TiVGeSi3 (C2)

The starting structure is that of TiSi2 (Fddd), with 1/2 of the Ti replaced by V and 1/4 of the Si replaced by Ge in one ordered arrangement.

How was it computed?
GPAW relaxed the cell in PBE, with GPAW's PBE PAW data sets, plane waves to 550 eV, Gaussian smearing of 0.1 eV. A copy was also relaxed with the machine-learned potential PET-OMAD-S.

Computing times, on virtual CPUs of a shared server
Method | k-points | One run
PBE (GPAW) | 11×11×10 | 4 min on 8 CPUs
PET-OMAD-S | n/a | under 1 s on 1 CPU
One run is the wall time to compute the 6-atom cell from scratch, at fixed geometry with those k-points, plus any analysis of its bands, orbitals and charges, which differs between methods.

The density of states is a broadened average over interpolated bands, and can be 20% or more from the value at the Fermi level itself.

Where are the atoms?
The crystal is monoclinic (C2). Its primitive cell in POSCAR format:
TiVGeSi3
1.0
2.3828 -4.1238 -0.0028
2.3828 4.1238 -0.0028
-2.3878 0 4.2751
Si Ti V Ge
3 1 1 1
Direct
0.8402 0.1598 0
0.1636 0.8364 0
0.4123 0.5877 0.5
0.4984 0.5016 0
0.7504 0.2496 0.5
0.085 0.915 0.5

What is known of its stability?
At 0 K, PET-OMAD-S finds no imaginary vibration in a supercell of 48 atoms.

What does the calculation predict?
Property | PBE | PET-OMAD-S
Formation energy (eV/atom) | −0.426 | −0.541
Volume per atom (Å³) | 13.99 | 13.55
Bulk modulus (GPa) | n/a | 148
Density of states at E_F (states/eV per atom) | 0.35 | n/a

It has no band gap in PBE, and the states at the Fermi level are mainly V d and Ti d.